Relaxed structures: KYSiS4

In KYSiS4, one Y atom in 4 was replaced by Zr, Ba or Hf. All runs used one cell of 28 atoms, in which the atoms and the lattice relaxed.

KYSiS4 (P21), relaxed in r2SCAN+D3(BJ):
{"group": "P2_1", "cell": {"a": 6.361, "b": 6.563, "c": 8.471, "beta": 107.84}, "sites": [["K", "2a", 0.232, 0.5012, 0.4357], ["S", "2a", 0.0801, 0.9332, 0.931], ["S", "2a", 0.085, 0.9849, 0.3366], ["S", "2a", 0.4777, 0.2499, 0.7753], ["S", "2a", 0.4802, 0.2501, 0.2066], ["Si", "2a", 0.281, 0.9843, 0.1783], ["Y", "2a", 0.2697, 0.5202, 0.9489]]}

Zr substituting for Y in KYSiS4 (P21), 1 in 4, spin-polarized, relaxed in r2SCAN:
28
Lattice="3.7907 0.0038 8.1903 -6.3524 6.5731 -0.0134 -6.3831 -6.6029 -0.0055" pbc="T T T"
Y -8.23 -3.188 0.393
Y -8.208 3.429 0.388
S -6.967 -0.456 0.533
S -0.663 -0.481 0.576
Si -5.064 -3.389 1.402
Si -5.024 3.162 1.43
S -3.885 -1.617 1.55
S -10.217 -1.683 1.644
S -3.616 1.602 1.756
S -9.984 1.663 1.79
S -6.709 -3.394 2.702
S -6.685 3.172 2.703
K -6.05 -0.026 3.544
K 0.385 0.02 3.584
K -2.941 -3.31 4.62
K -2.931 3.289 4.61
S -8.675 -0.141 5.483
S -2.138 -0.117 5.529
S -5.271 -1.634 6.358
S 0.953 -1.604 6.415
S -5.064 1.64 6.504
S 1.206 1.634 6.561
Si -3.849 -0.093 6.747
Si 2.401 -0.106 6.811
S -1.926 -3.792 7.613
S -1.861 2.773 7.627
Y -7.097 0.12 7.748
Zr -0.754 0.173 7.789

Zr substituting for Y in KYSiS4 (P21), 1 in 4, spin-polarized, relaxed in PBEsol:
28
Lattice="3.7197 0.0014 8.1262 -6.2758 6.4808 0.0044 -6.302 -6.5062 0.0142" pbc="T T T"
Y -8.133 -3.141 0.409
Y -8.112 3.376 0.405
S -6.866 -0.467 0.563
S -0.643 -0.5 0.599
Si -5.003 -3.332 1.403
Si -4.96 3.123 1.43
S -3.816 -1.558 1.551
S -10.066 -1.625 1.676
S -3.546 1.555 1.743
S -9.836 1.629 1.81
S -6.643 -3.339 2.714
S -6.616 3.131 2.715
K -5.993 -0.018 3.54
K 0.383 0.031 3.559
K -2.922 -3.256 4.599
K -2.912 3.25 4.586
S -8.586 -0.14 5.471
S -2.107 -0.112 5.5
S -5.251 -1.624 6.327
S 0.868 -1.591 6.379
S -5.046 1.65 6.462
S 1.136 1.633 6.508
Si -3.823 -0.08 6.715
Si 2.338 -0.104 6.775
S -1.932 -3.761 7.55
S -1.865 2.701 7.564
Y -7.023 0.112 7.722
Zr -0.756 0.158 7.746

Zr substituting for Y in KYSiS4 (P21), 1 in 4, spin-polarized, relaxed in r2SCAN+D3(BJ):
28
Lattice="3.7418 0.0061 8.0443 -6.3053 6.5178 0.0049 -6.3363 -6.5477 0.009" pbc="T T T"
Y -8.168 -3.169 0.414
Y -8.147 3.391 0.412
S -0.665 -0.464 0.583
S -6.925 -0.441 0.552
Si -5.021 -3.364 1.416
Si -4.981 3.136 1.446
S -3.844 -1.597 1.573
S -10.127 -1.66 1.68
S -9.898 1.63 1.81
S -3.578 1.574 1.762
S -6.656 -3.371 2.721
S -6.632 3.145 2.725
K -6.014 -0.017 3.509
K 0.381 0.026 3.527
K -2.943 -3.267 4.538
K -2.925 3.265 4.536
S -8.637 -0.143 5.369
S -2.147 -0.116 5.394
S -5.266 -1.634 6.239
S 0.91 -1.604 6.285
S -5.06 1.636 6.37
S 1.165 1.631 6.411
Si -3.848 -0.091 6.618
Si 2.357 -0.104 6.67
S -1.922 -3.745 7.477
S -1.859 2.768 7.494
Y -7.065 0.112 7.629
Zr -0.767 0.168 7.652

Zr substituting for Y in KYSiS4 (P21), 1 in 4, spin-polarized, relaxed in HSE06:
28
Lattice="3.8087 0.0022 8.29 -6.3599 6.5711 -0.0253 -6.3886 -6.5988 -0.0159" pbc="T T T"
Y -8.236 -3.173 0.376
Y -8.218 3.436 0.373
S -6.967 -0.478 0.517
S -0.657 -0.499 0.572
Si -5.073 -3.38 1.387
Si -5.033 3.159 1.413
S -3.894 -1.611 1.527
S -10.235 -1.681 1.611
S -3.619 1.611 1.743
S -10 1.678 1.772
S -6.721 -3.384 2.681
S -6.695 3.171 2.682
K -6.067 -0.034 3.559
K 0.368 0.015 3.616
K -2.914 -3.321 4.685
K -2.908 3.285 4.67
S -8.666 -0.137 5.572
S -2.12 -0.113 5.626
S -5.259 -1.62 6.441
S 0.969 -1.591 6.514
S -5.047 1.641 6.604
S 1.226 1.634 6.671
Si -3.832 -0.091 6.839
Si 2.421 -0.102 6.915
S -1.92 -3.81 7.707
S -1.86 2.746 7.721
Y -7.09 0.127 7.83
Zr -0.742 0.177 7.881

Ba substituting for Y in KYSiS4 (P21), 1 in 4, relaxed in r2SCAN:
28
Lattice="3.9379 -0.0084 8.314 -6.6673 6.5758 0.0078 -6.5727 -6.485 -0.0234" pbc="T T T"
Y -8.492 -3.036 0.388
Y -8.527 3.473 0.399
S -7.58 -0.376 0.534
S -0.699 -0.352 0.544
Si -5.224 -3.336 1.519
Si -5.316 3.217 1.458
S -10.655 -1.546 1.734
S -3.86 -1.738 1.885
S -10.495 1.653 1.873
S -3.793 1.787 1.879
S -6.945 -3.307 2.718
S -7.007 3.162 2.705
K -6.128 -0.006 3.633
K 0.275 -0.042 3.624
K -2.886 -3.314 4.68
K -2.972 3.271 4.702
S -2.753 -0.083 5.342
S -8.813 0.059 5.588
S -5.225 4.876 6.345
S -5.021 -4.782 6.529
S -5.68 -1.614 6.516
S -5.401 1.698 6.682
Si -4.227 -0.083 6.821
Si 2.705 -0.062 6.809
S -1.899 -3.518 7.814
Ba -0.79 0.002 7.75
S -2.046 3.031 7.774
Y -7.38 0.179 7.919

Ba substituting for Y in KYSiS4 (P21), 1 in 4, relaxed in PBEsol:
28
Lattice="3.8717 -0.0198 8.292 -6.6004 6.4009 0.02 -6.4886 -6.294 -0.0017" pbc="T T T"
Y -8.396 -2.954 0.429
Y -8.444 3.351 0.435
S -7.515 -0.293 0.559
S -0.709 -0.32 0.576
Si -5.151 -3.211 1.531
Si -5.251 3.128 1.469
S -10.473 -1.473 1.796
S -3.774 -1.621 1.893
S -10.339 1.611 1.887
S -3.731 1.681 1.871
S -6.867 -3.187 2.743
S -6.938 3.073 2.722
K 0.296 -0.057 3.613
K -6.051 -0.009 3.647
K -2.849 -3.236 4.678
K -2.962 3.177 4.698
S -2.74 -0.076 5.319
S -8.717 0.053 5.613
S -5.217 4.694 6.363
S -5.013 -4.61 6.513
S -5.664 -1.611 6.529
S -5.426 1.678 6.636
Si -4.205 -0.072 6.81
Si 2.657 -0.065 6.81
Ba -0.825 -0.021 7.715
S -1.9 -3.42 7.801
S -2.04 2.986 7.75
Y -7.326 0.145 7.943

Ba substituting for Y in KYSiS4 (P21), 1 in 4, relaxed in r2SCAN+D3(BJ):
28
Lattice="3.8999 -0.0284 8.1851 -6.6325 6.4872 0.0058 -6.5143 -6.3732 -0.0049" pbc="T T T"
Y -8.429 -2.983 0.413
Y -8.481 3.405 0.415
S -7.551 -0.295 0.543
S -0.71 -0.311 0.552
Si -5.176 -3.262 1.532
Si -5.277 3.172 1.472
S -10.54 -1.503 1.785
S -3.806 -1.677 1.903
S -10.416 1.639 1.872
S -3.767 1.727 1.876
S -6.889 -3.237 2.735
S -6.963 3.121 2.714
K -6.113 0.004 3.576
K 0.265 -0.044 3.588
K -2.848 -3.271 4.626
K -2.95 3.217 4.631
S -2.728 -0.077 5.217
S -8.758 0.051 5.476
S -5.22 4.766 6.229
S -5.012 -4.707 6.395
S -5.643 -1.624 6.394
S -5.413 1.671 6.519
Si -4.203 -0.079 6.688
Si 2.674 -0.08 6.683
Ba -0.806 -0.034 7.618
S -1.885 -3.439 7.695
S -2.029 3.018 7.651
Y -7.339 0.133 7.805

Ba substituting for Y in KYSiS4 (P21), 1 in 4, relaxed in HSE06:
28
Lattice="3.9734 -0.0116 8.446 -6.7156 6.5347 -0.0003 -6.5994 -6.4231 -0.0365" pbc="T T T"
Y -8.508 -2.996 0.357
Y -8.552 3.482 0.364
S -7.589 -0.377 0.514
S -0.694 -0.355 0.534
Si -5.375 3.225 1.446
Si -5.268 -3.326 1.509
S -10.705 -1.498 1.733
S -3.872 -1.749 1.874
S -10.577 1.633 1.881
S -3.827 1.82 1.879
S -6.986 -3.275 2.701
S -7.062 3.162 2.685
K 0.247 -0.065 3.668
K -6.158 -0.019 3.699
K -2.883 -3.3 4.747
K -2.994 3.258 4.79
S -2.768 -0.079 5.469
S -8.855 0.077 5.693
S -5.243 4.859 6.461
S -5.009 -4.71 6.65
S -5.71 -1.58 6.656
S -5.414 1.705 6.824
Si 2.737 -0.048 6.936
Si -4.239 -0.071 6.953
Ba -0.778 0.013 7.846
S -1.881 -3.518 7.938
S -2.04 3.023 7.896
Y -7.42 0.196 8

Hf substituting for Y in KYSiS4 (P21), 1 in 4, spin-polarized, relaxed in r2SCAN:
28
Lattice="3.7725 -0.001 8.1859 -6.3421 6.5711 -0.0079 -6.3626 -6.591 0.0029" pbc="T T T"
Y -8.207 -3.179 0.4
Y -8.19 3.43 0.393
S -6.913 -0.44 0.534
S -0.658 -0.487 0.583
Si -5.052 -3.379 1.4
Si -5.015 3.162 1.433
S -3.875 -1.601 1.527
S -10.18 -1.674 1.658
S -3.617 1.584 1.74
S -9.96 1.673 1.798
S -6.691 -3.384 2.709
S -6.67 3.174 2.713
K -6.061 -0.026 3.554
K 0.392 0.019 3.582
K -2.936 -3.298 4.622
K -2.933 3.285 4.609
S -8.686 -0.142 5.5
S -2.107 -0.101 5.555
S -5.25 -1.627 6.364
S 0.901 -1.6 6.428
S -5.059 1.644 6.502
S 1.164 1.624 6.566
Si -3.833 -0.08 6.752
Si 2.361 -0.115 6.826
S -1.935 -3.8 7.61
S -1.863 2.759 7.627
Y -7.09 0.12 7.75
Hf -0.738 0.177 7.799

Hf substituting for Y in KYSiS4 (P21), 1 in 4, spin-polarized, relaxed in PBEsol:
28
Lattice="3.7132 -0.0016 8.1195 -6.2751 6.4783 0.0067 -6.2923 -6.4949 0.0171" pbc="T T T"
Y -8.124 -3.134 0.411
Y -8.105 3.373 0.406
S -0.637 -0.507 0.601
S -6.831 -0.447 0.557
Si -4.999 -3.326 1.397
Si -4.958 3.125 1.434
S -3.813 -1.545 1.531
S -10.046 -1.615 1.683
S -3.552 1.54 1.729
S -9.83 1.635 1.811
S -6.636 -3.329 2.713
S -6.612 3.133 2.719
K -6.007 -0.016 3.541
K 0.391 0.029 3.556
K -2.917 -3.243 4.594
K -2.907 3.246 4.584
S -8.598 -0.139 5.471
S -2.081 -0.093 5.522
S -5.24 -1.619 6.325
S 0.832 -1.585 6.393
S -5.049 1.656 6.449
S 1.108 1.622 6.511
Si -3.819 -0.067 6.71
Si 2.32 -0.111 6.779
S -1.939 -3.764 7.54
S -1.862 2.686 7.562
Y -7.021 0.113 7.717
Hf -0.747 0.163 7.752

Hf substituting for Y in KYSiS4 (P21), 1 in 4, spin-polarized, relaxed in r2SCAN+D3(BJ):
28
Lattice="3.7245 0.0017 8.041 -6.2958 6.5174 0.0102 -6.3161 -6.537 0.0165" pbc="T T T"
Y -8.146 -3.161 0.419
Y -8.13 3.393 0.417
S -0.659 -0.471 0.591
S -6.871 -0.427 0.551
Si -5.009 -3.356 1.413
Si -4.972 3.138 1.449
S -3.836 -1.582 1.551
S -10.091 -1.65 1.692
S -3.579 1.558 1.746
S -9.874 1.64 1.817
S -6.639 -3.364 2.726
S -6.617 3.148 2.734
K -6.026 -0.017 3.518
K 0.393 0.025 3.527
K -2.936 -3.252 4.539
K -2.926 3.261 4.535
S -8.649 -0.144 5.386
S -2.117 -0.098 5.419
S -5.247 -1.626 6.244
S 0.859 -1.601 6.3
S -5.056 1.641 6.37
S 1.125 1.623 6.417
Si -3.832 -0.078 6.622
Si 2.316 -0.113 6.688
S -1.931 -3.755 7.475
S -1.861 2.755 7.495
Y -7.059 0.112 7.631
Hf -0.752 0.175 7.662

Hf substituting for Y in KYSiS4 (P21), 1 in 4, spin-polarized, relaxed in HSE06:
28
Lattice="3.7952 -0.0008 8.2863 -6.3511 6.5671 -0.0213 -6.373 -6.5883 -0.01" pbc="T T T"
Y -8.22 -3.168 0.38
Y -8.204 3.436 0.376
S -6.925 -0.464 0.517
S -0.652 -0.504 0.577
Si -5.065 -3.37 1.386
Si -5.025 3.156 1.416
S -3.886 -1.598 1.508
S -10.208 -1.674 1.622
S -3.619 1.594 1.728
S -9.981 1.685 1.777
S -6.709 -3.376 2.686
S -6.684 3.169 2.688
K -6.073 -0.035 3.567
K 0.374 0.014 3.615
K -2.905 -3.312 4.687
K -2.902 3.283 4.672
S -8.672 -0.138 5.584
S -2.095 -0.104 5.645
S -5.243 -1.614 6.446
S 0.928 -1.587 6.523
S -5.042 1.644 6.6
S 1.193 1.626 6.674
Si -3.818 -0.08 6.842
Si 2.389 -0.109 6.926
S -1.927 -3.813 7.705
S -1.86 2.732 7.721
Y -7.084 0.127 7.832
Hf -0.731 0.181 7.889
